Relaxed structures: PbO2

A uniaxial stress strained PbO2 along [001]. Positive strain is tensile. The atoms and the rest of the lattice relaxed, so that the only stress is the imposed one.

PbO2 (Pbcn), relaxed in optPBE-vdW (VASP):
{"group": "Pbcn", "cell": {"a": 5.133, "b": 6.057, "c": 5.581}, "sites": [["O", "8d", 0.2352, 0.0925, 0.0697], ["Pb", "4c", 0, 0.1802, 0.75]]}

PbO2 (Pbcn), -1.6% uniaxial strain along [001], relaxed in r2SCAN (VASP):
{"group": "Pbcn", "cell": {"a": 5.102, "b": 5.964, "c": 5.401}, "sites": [["O", "8d", 0.2329, 0.0932, 0.0709], ["Pb", "4c", 0, 0.1833, 0.75]]}

PbO2 (Pbcn), -1.6% uniaxial strain along [001], relaxed in PBEsol (VASP):
{"group": "Pbcn", "cell": {"a": 5.118, "b": 5.929, "c": 5.393}, "sites": [["O", "8d", 0.2354, 0.0884, 0.0675], ["Pb", "4c", 0, 0.1863, 0.75]]}

PbO2 (Pbcn), -1.6% uniaxial strain along [001], relaxed in optPBE-vdW (VASP):
{"group": "Pbcn", "cell": {"a": 5.18, "b": 6.059, "c": 5.491}, "sites": [["O", "8d", 0.2354, 0.0903, 0.0683], ["Pb", "4c", 0, 0.1843, 0.75]]}

PbO2 (Pbcn), -0.8% uniaxial strain along [001], relaxed in r2SCAN (VASP):
{"group": "Pbcn", "cell": {"a": 5.08, "b": 5.959, "c": 5.445}, "sites": [["O", "8d", 0.2328, 0.0942, 0.0715], ["Pb", "4c", 0, 0.1814, 0.75]]}

PbO2 (Pbcn), -0.8% uniaxial strain along [001], relaxed in PBEsol (VASP):
{"group": "Pbcn", "cell": {"a": 5.096, "b": 5.928, "c": 5.437}, "sites": [["O", "8d", 0.2352, 0.0896, 0.0683], ["Pb", "4c", 0, 0.1843, 0.75]]}

PbO2 (Pbcn), -0.8% uniaxial strain along [001], relaxed in optPBE-vdW (VASP):
{"group": "Pbcn", "cell": {"a": 5.157, "b": 6.057, "c": 5.536}, "sites": [["O", "8d", 0.2353, 0.0913, 0.069], ["Pb", "4c", 0, 0.1823, 0.75]]}

PbO2 (Pbcn), +0.8% uniaxial strain along [001], relaxed in r2SCAN (VASP):
{"group": "Pbcn", "cell": {"a": 5.033, "b": 5.955, "c": 5.533}, "sites": [["O", "8d", 0.2325, 0.0964, 0.0726], ["Pb", "4c", 0, 0.1776, 0.75]]}

PbO2 (Pbcn), +0.8% uniaxial strain along [001], relaxed in PBEsol (VASP):
{"group": "Pbcn", "cell": {"a": 5.048, "b": 5.931, "c": 5.524}, "sites": [["O", "8d", 0.2348, 0.0923, 0.0698], ["Pb", "4c", 0, 0.1799, 0.75]]}

PbO2 (Pbcn), +0.8% uniaxial strain along [001], relaxed in optPBE-vdW (VASP):
{"group": "Pbcn", "cell": {"a": 5.109, "b": 6.056, "c": 5.625}, "sites": [["O", "8d", 0.2351, 0.0937, 0.0704], ["Pb", "4c", 0, 0.1782, 0.75]]}

PbO2 (Pbcn), +1.6% uniaxial strain along [001], relaxed in r2SCAN (VASP):
{"group": "Pbcn", "cell": {"a": 5.009, "b": 5.954, "c": 5.577}, "sites": [["O", "8d", 0.2324, 0.0976, 0.0732], ["Pb", "4c", 0, 0.1757, 0.75]]}

PbO2 (Pbcn), +1.6% uniaxial strain along [001], relaxed in PBEsol (VASP):
{"group": "Pbcn", "cell": {"a": 5.023, "b": 5.934, "c": 5.568}, "sites": [["O", "8d", 0.2346, 0.0938, 0.0706], ["Pb", "4c", 0, 0.1777, 0.75]]}

PbO2 (Pbcn), +1.6% uniaxial strain along [001], relaxed in optPBE-vdW (VASP):
{"group": "Pbcn", "cell": {"a": 5.084, "b": 6.058, "c": 5.67}, "sites": [["O", "8d", 0.235, 0.095, 0.0712], ["Pb", "4c", 0, 0.1761, 0.75]]}

PbO2 (Pbcn), +1.6% uniaxial strain along [001], other dimensions held, relaxed in r2SCAN (VASP):
{"group": "Pbcn", "cell": {"a": 5.057, "b": 5.956, "c": 5.577}, "sites": [["O", "8d", 0.2314, 0.098, 0.0733], ["Pb", "4c", 0, 0.1764, 0.75]]}

PbO2 (Pbcn), +1.6% uniaxial strain along [001], other dimensions held, relaxed in PBEsol (VASP):
{"group": "Pbcn", "cell": {"a": 5.072, "b": 5.929, "c": 5.568}, "sites": [["O", "8d", 0.2336, 0.094, 0.0707], ["Pb", "4c", 0, 0.1785, 0.75]]}

PbO2 (Pbcn), +1.6% uniaxial strain along [001], other dimensions held, relaxed in optPBE-vdW (VASP):
{"group": "Pbcn", "cell": {"a": 5.133, "b": 6.056, "c": 5.67}, "sites": [["O", "8d", 0.234, 0.0951, 0.0712], ["Pb", "4c", 0, 0.1769, 0.75]]}
